Relaxed structures: SiC

Biaxial strain was applied to SiC in the (0001) plane. Positive strain is tensile. The atoms and the rest of the lattice relaxed, so that the only stress is the imposed one.

SiC (P63mc), +2.4% biaxial strain in the (0001) plane, relaxed in PBE (VASP):
{"group": "P6_3mc", "cell": {"a": 3.168, "c": 10.085}, "sites": [["C", "2a", 0, 0, 0.4999], ["C", "2b", "1/3", "2/3", 0.2491], ["Si", "2a", 0, 0, 0.1885], ["Si", "2b", "1/3", "2/3", 0.4384]]}

SiC (P63mc), +2.4% biaxial strain in the (0001) plane, other dimensions held, relaxed in PBE (VASP):
{"group": "P6_3mc", "cell": {"a": 3.168, "c": 10.129}, "sites": [["C", "2a", 0, 0, 0], ["C", "2b", "1/3", "2/3", 0.2492], ["Si", "2a", 0, 0, 0.1884], ["Si", "2b", "1/3", "2/3", 0.4383]]}
